Relaxed structures: InBiTe2

Films of InBiTe2 with (11-20) faces were cut to different thicknesses. Each has the bulk's composition, and bare surfaces. Indices refer to the conventional cell of the ordered crystal (R-3m). On the cubic axes of the simpler crystal in which In and Bi aren't told apart, (11-20) is of the type {110}. The in-plane lattice was held at the bulk's, and all atoms relaxed.

InBiTe2 (R-3m), relaxed in PBEsol (GPAW):
{"group": "R-3m", "cell": {"a": 4.482, "c": 22.013}, "sites": [["Bi", "3a", 0, 0, 0], ["In", "3b", 0, 0, 0.5], ["Te", "6c", 0, 0, 0.2514]]}

The (11-20) surface of InBiTe2 (R-3m), 4.5 Å film, relaxed in r2SCAN (VASP):
8
Lattice="7.9708 0.0198 0 -2.6152 7.4334 0 0 0 15.2453" pbc="T T F"
In 3.985 0.01 6.471
Te 1.27 1.899 6.511
Te 4.086 5.555 6.511
Bi -1.308 3.717 6.956
Bi 0 0 8.289
Te 5.393 1.838 8.734
Te -0.038 5.615 8.734
In 2.678 3.727 8.774

The (11-20) surface of InBiTe2 (R-3m), 4.5 Å film, relaxed in PBEsol (GPAW):
8
Lattice="7.7851 -0.0031 0 -2.5754 7.3202 0 0 0 15.2453" pbc="T T F"
Te 1.265 1.873 6.437
Te 3.945 5.445 6.437
In 3.893 -0.002 6.564
Bi -1.288 3.66 7.018
Bi 0 0 8.227
In 2.605 3.659 8.681
Te 5.233 1.784 8.808
Te -0.023 5.533 8.808

The (11-20) surface of InBiTe2 (R-3m), 6.7 Å film, relaxed in r2SCAN (VASP):
12
Lattice="7.9708 0.0198 0 -2.6152 7.4334 0 0 0 17.4906" pbc="T T F"
In 3.985 0.01 6.545
Bi -1.308 3.717 6.502
Te 1.339 1.995 6.662
Te 4.017 5.458 6.662
Bi 0 0 8.745
Te 5.451 1.995 8.745
In 2.678 3.727 8.745
Te -0.096 5.458 8.745
Te 1.339 1.995 10.829
Te 4.017 5.458 10.829
In 3.985 0.01 10.946
Bi -1.308 3.717 10.988

The (11-20) surface of InBiTe2 (R-3m), 6.7 Å film, relaxed in PBEsol (GPAW):
12
Lattice="7.7851 -0.0031 0 -2.5754 7.3202 0 0 0 17.4906" pbc="T T F"
Bi -1.288 3.66 6.505
In 3.893 -0.002 6.622
Te 1.328 1.939 6.666
Te 3.881 5.378 6.666
Bi 0 0 8.745
Te 5.298 1.959 8.745
In 2.605 3.659 8.745
Te -0.088 5.358 8.745
Te 1.328 1.939 10.824
Te 3.881 5.378 10.824
In 3.893 -0.002 10.869
Bi -1.288 3.66 10.986

The (11-20) surface of InBiTe2 (R-3m), 9.0 Å film, relaxed in r2SCAN (VASP):
16
Lattice="7.9708 0.0198 0 -2.6152 7.4334 0 0 0 19.736" pbc="T T F"
In 3.985 0.01 6.46
Te 1.266 1.883 6.464
Te 4.089 5.57 6.464
Bi -1.308 3.717 6.828
Bi 0 0 8.38
In 2.678 3.727 8.541
Te 5.371 1.87 8.716
Te -0.015 5.583 8.716
Te 1.292 1.867 11.02
Te 4.063 5.586 11.02
In 3.985 0.01 11.195
Bi -1.308 3.717 11.356
Bi 0 0 12.908
Te 5.397 1.853 13.272
In 2.678 3.727 13.276
Te -0.041 5.6 13.272

The (11-20) surface of InBiTe2 (R-3m), 9.0 Å film, relaxed in PBEsol (GPAW):
16
Lattice="7.7851 -0.0031 0 -2.5754 7.3202 0 0 0 19.736" pbc="T T F"
Te 1.262 1.852 6.476
Te 3.948 5.465 6.476
In 3.893 -0.002 6.601
Bi -1.288 3.66 6.915
Bi 0 0 8.433
In 2.605 3.659 8.514
Te 5.2 1.815 8.833
Te 0.009 5.502 8.833
Te 1.297 1.842 10.903
Te 3.913 5.475 10.903
In 3.893 -0.002 11.222
Bi -1.288 3.66 11.303
Bi 0 0 12.821
In 2.605 3.659 13.135
Te 5.236 1.805 13.26
Te -0.026 5.513 13.26
